Relaxed structures: YIr3B2

In YIr3B2, every Ir atom was replaced by Cu, Pt or Au. Each began in the structure of YIr3B2, and the atoms and the lattice relaxed within its symmetry.

YIr3B2 (P6/mmm), relaxed in r2SCAN (our DFT code):
{"group": "P6/mmm", "cell": {"a": 5.449, "c": 3.119}, "sites": [["B", "2c", "1/3", "2/3", 0], ["Ir", "3g", 0, 0.5, 0.5], ["Y", "1a", 0, 0, 0]]}

YIr3B2 (P6/mmm), relaxed in r2SCAN+SOC (our DFT code):
{"group": "P6/mmm", "cell": {"a": 5.435, "c": 3.134}, "sites": [["B", "2c", "1/3", "2/3", 0], ["Ir", "3g", 0, 0.5, 0.5], ["Y", "1a", 0, 0, 0]]}

YIr3B2 (P6/mmm), relaxed in r2SCAN-L (VASP):
{"group": "P6/mmm", "cell": {"a": 5.46, "c": 3.156}, "sites": [["B", "2c", "1/3", "2/3", 0], ["Ir", "3g", 0, 0.5, 0.5], ["Y", "1a", 0, 0, 0]]}

YCu3B2 (P6/mmm), relaxed in r2SCAN+SOC (our DFT code):
{"group": "P6/mmm", "cell": {"a": 5.051, "c": 3.236}, "sites": [["B", "2c", "1/3", "2/3", 0], ["Cu", "3g", 0, 0.5, 0.5], ["Y", "1a", 0, 0, 0]]}

YCu3B2 (P6/mmm), relaxed in r2SCAN-L (VASP):
{"group": "P6/mmm", "cell": {"a": 5.067, "c": 3.252}, "sites": [["B", "2c", "1/3", "2/3", 0], ["Cu", "3g", 0, 0.5, 0.5], ["Y", "1a", 0, 0, 0]]}

YPt3B2 (P6/mmm), unstable to distortion according to a learned potential, relaxed in r2SCAN-L (VASP):
{"group": "P6/mmm", "cell": {"a": 5.45, "c": 3.328}, "sites": [["B", "2c", "1/3", "2/3", 0], ["Pt", "3g", 0, 0.5, 0.5], ["Y", "1a", 0, 0, 0]]}

YAu3B2 (P6/mmm), unstable to distortion according to a learned potential, relaxed in r2SCAN+SOC (our DFT code):
{"group": "P6/mmm", "cell": {"a": 5.708, "c": 3.274}, "sites": [["Au", "3g", 0, 0.5, 0.5], ["B", "2c", "1/3", "2/3", 0], ["Y", "1a", 0, 0, 0]]}

YAu3B2 (P6/mmm), unstable to distortion according to a learned potential, relaxed in r2SCAN-L (VASP):
{"group": "P6/mmm", "cell": {"a": 5.781, "c": 3.266}, "sites": [["Au", "3g", 0, 0.5, 0.5], ["B", "2c", "1/3", "2/3", 0], ["Y", "1a", 0, 0, 0]]}

YAu3B2 (P6/mmm), held on the lattice of YIr3B2, relaxed in r2SCAN (our DFT code):
{"group": "P6/mmm", "cell": {"a": 5.449, "c": 3.119}, "sites": [["Au", "3g", 0, 0.5, 0.5], ["B", "2c", "1/3", "2/3", 0], ["Y", "1a", 0, 0, 0]]}

YAu3B2 (P6/mmm), held on the lattice of YIr3B2, relaxed in PBEsol (our DFT code):
{"group": "P6/mmm", "cell": {"a": 5.408, "c": 3.124}, "sites": [["Au", "3g", 0, 0.5, 0.5], ["B", "2c", "1/3", "2/3", 0], ["Y", "1a", 0, 0, 0]]}

YAu3B2 (P6/mmm), held on the lattice of YIr3B2, relaxed in r2SCAN+SOC (our DFT code):
{"group": "P6/mmm", "cell": {"a": 5.435, "c": 3.134}, "sites": [["Au", "3g", 0, 0.5, 0.5], ["B", "2c", "1/3", "2/3", 0], ["Y", "1a", 0, 0, 0]]}

YAu3B2 (P6/mmm), held on the lattice of YIr3B2, relaxed in r2SCAN-L (VASP):
{"group": "P6/mmm", "cell": {"a": 5.46, "c": 3.157}, "sites": [["Au", "3g", 0, 0.5, 0.5], ["B", "2c", "1/3", "2/3", 0], ["Y", "1a", 0, 0, 0]]}
